Relaxed structures: SrAuO2

In SrAuO2, a fraction x of the Au atoms was replaced by Ag. Every composition used one cell of 8 atoms with 2 of these sites, and the atoms and the lattice relaxed.

SrAuO2 (C2/m), relaxed in LDA (GPAW):
{"group": "C2/m", "cell": {"a": 7.014, "b": 9.683, "c": 3.554, "beta": 90.02}, "sites": [["Au", "2c", 0, 0, 0.5], ["Au", "2d", 0, 0.5, 0.5], ["O", "4h", 0, 0.21, 0.5], ["O", "4i", 0.2485, 0.5, 0.7867], ["Sr", "4e", 0.25, 0.25, 0]]}

SrAuO2 (C2/m), relaxed in r2SCAN+D4 (our DFT code):
{"group": "C2/m", "cell": {"a": 7.074, "b": 9.82, "c": 3.608, "beta": 90.07}, "sites": [["Au", "2c", 0, 0, 0.5], ["Au", "2d", 0, 0.5, 0.5], ["O", "4h", 0, 0.2063, 0.5], ["O", "4i", 0.2493, 0.5, 0.7744], ["Sr", "4e", 0.25, 0.25, 0]]}

SrAuO2 (C2/m), relaxed in TM (VASP):
{"group": "C2/m", "cell": {"a": 7.104, "b": 9.824, "c": 3.608, "beta": 90.04}, "sites": [["Au", "2c", 0, 0, 0.5], ["Au", "2d", 0, 0.5, 0.5], ["O", "4h", 0, 0.2079, 0.5], ["O", "4i", 0.2491, 0.5, 0.7801], ["Sr", "4e", 0.25, 0.25, 0]]}

Sr2AgAuO4 (C2/m), relaxed in r2SCAN (our DFT code):
{"group": "C2/m", "cell": {"a": 7.072, "b": 9.836, "c": 3.597, "beta": 90.76}, "sites": [["Ag", "2c", 0, 0, 0.5], ["Au", "2d", 0, 0.5, 0.5], ["O", "4h", 0, 0.2068, 0.5], ["O", "4i", 0.249, 0.5, 0.7818], ["Sr", "4e", 0.25, 0.25, 0]]}

Sr2AgAuO4 (C2/m), relaxed in PBEsol (our DFT code):
{"group": "C2/m", "cell": {"a": 7.033, "b": 9.749, "c": 3.574, "beta": 90.61}, "sites": [["Ag", "2c", 0, 0, 0.5], ["Au", "2d", 0, 0.5, 0.5], ["O", "4h", 0, 0.2081, 0.5], ["O", "4i", 0.2482, 0.5, 0.7825], ["Sr", "4e", 0.25, 0.25, 0]]}

Sr2AgAuO4 (C2/m), relaxed in LDA (GPAW):
{"group": "C2/m", "cell": {"a": 6.977, "b": 9.625, "c": 3.53, "beta": 90.49}, "sites": [["Ag", "2c", 0, 0, 0.5], ["Au", "2d", 0, 0.5, 0.5], ["O", "4h", 0, 0.2077, 0.5], ["O", "4i", 0.2482, 0, 0.2138], ["Sr", "4e", 0.25, 0.25, 0]]}

Sr2AgAuO4 (C2/m), relaxed in r2SCAN+D4 (our DFT code):
{"group": "C2/m", "cell": {"a": 7.053, "b": 9.804, "c": 3.581, "beta": 90.72}, "sites": [["Ag", "2c", 0, 0, 0.5], ["Au", "2d", 0, 0.5, 0.5], ["O", "4h", 0, 0.2072, 0.5], ["O", "4i", 0.2491, 0.5, 0.784], ["Sr", "4e", 0.25, 0.25, 0]]}

Sr2AgAuO4 (C2/m), relaxed in TM (VASP):
{"group": "C2/m", "cell": {"a": 7.094, "b": 9.802, "c": 3.582, "beta": 90.59}, "sites": [["Ag", "2c", 0, 0, 0.5], ["Au", "2d", 0, 0.5, 0.5], ["O", "4h", 0, 0.2091, 0.5], ["O", "4i", 0.2487, 0.5, 0.7887], ["Sr", "4e", 0.25, 0.25, 0]]}

SrAgO2 (C2/m), relaxed in r2SCAN+D4 (our DFT code):
{"group": "C2/m", "cell": {"a": 7.211, "b": 9.482, "c": 3.569, "beta": 90.74}, "sites": [["Ag", "2c", 0, 0, 0.5], ["Ag", "2d", 0, 0.5, 0.5], ["O", "4h", 0, 0.2174, 0.5], ["O", "4i", 0.2487, 0, 0.7843], ["Sr", "4e", 0.25, 0.25, 0]]}

SrAgO2 (C2/m), relaxed in TM (VASP):
{"group": "C2/m", "cell": {"a": 7.262, "b": 9.506, "c": 3.566, "beta": 90.62}, "sites": [["Ag", "2c", 0, 0, 0.5], ["Ag", "2d", 0, 0.5, 0.5], ["O", "4h", 0, 0.2191, 0.5], ["O", "4i", 0.2489, 0, 0.7857], ["Sr", "4e", 0.25, 0.25, 0]]}
